Relaxed structures: W2SSe3

One point defect at a time was put into W2SSe3: Se vacancy (site 1 of 3); W-on-Se antisite (site 3 of 3); Se-on-W antisite (next to 3 S and 3 Se). The perfect cell has 24 atoms. Its lattice was held, and the atoms relaxed.

A neutral Se vacancy (site 1 of 3) in W2SSe3 (P3m1), 24-atom cell, relaxed in rev-vdW-DF2 (VASP):
{"group": "P3m1", "cell": {"a": 6.536, "c": 12.919}, "sites": [["S", "1a", 0, 0, 0.6208], ["S", "3d", 0.007, 0.5035, 0.6266], ["Se", "1c", "2/3", "1/3", 0.1204], ["Se", "1c", "2/3", "1/3", 0.3834], ["Se", "3d", 0.1663, 0.3326, 0.1202], ["Se", "3d", 0.1668, 0.3337, 0.3835], ["Se", "3d", 0.5008, 0.0017, 0.8752], ["W", "1a", 0, 0, 0.2521], ["W", "1c", "2/3", "1/3", 0.7431], ["W", "3d", 0.0001, 0.5001, 0.2517], ["W", "3d", 0.1596, 0.3193, 0.7434]]}

A neutral W-on-Se antisite (site 3 of 3) in W2SSe3 (P3m1), 24-atom cell, spin-polarized, relaxed in rev-vdW-DF2 (VASP):
{"group": "P3m1", "cell": {"a": 6.536, "c": 12.919}, "sites": [["S", "1b", "1/3", "2/3", 0.6281], ["S", "3d", 0.3347, 0.1673, 0.6279], ["Se", "1a", 0, 0, 0.3857], ["Se", "1b", "1/3", "2/3", 0.8796], ["Se", "3d", 0.0006, 0.5003, 0.3814], ["Se", "3d", 0.0042, 0.5021, 0.1168], ["Se", "3d", 0.33, 0.165, 0.8795], ["W", "1a", 0, 0, 0.106], ["W", "1a", 0, 0, 0.7452], ["W", "1b", "1/3", "2/3", 0.2504], ["W", "3d", 0.0006, 0.5003, 0.7471], ["W", "3d", 0.3212, 0.1606, 0.2489]]}

A neutral Se-on-W antisite (next to 3 S and 3 Se) in W2SSe3 (P3m1), 24-atom cell, relaxed in rev-vdW-DF2 (VASP):
24
Lattice="6.5361 0 0 -3.2681 5.6605 0 0 0 12.9194" pbc="T T T"
Se 1.625 0.916 1.574
Se 4.893 0.915 1.577
Se -0.008 3.747 1.571
Se 3.259 3.747 1.571
W -0.008 1.862 3.274
W 3.258 1.862 3.274
W -1.643 4.689 3.272
W 1.625 4.686 3.276
Se 1.625 0.916 4.973
Se 4.893 0.917 4.971
Se -0.012 3.747 4.977
Se 3.262 3.747 4.977
S -0.149 1.875 7.977
S 3.4 1.875 7.977
S -1.643 4.692 8.084
S 1.625 4.666 8.07
W 4.893 0.883 9.573
Se 1.625 1.609 9.551
W -0.094 3.738 9.585
W 3.345 3.738 9.585
Se -1.643 4.69 11.309
Se 1.625 4.658 11.273
Se -0.121 1.874 11.354
Se 3.371 1.874 11.354
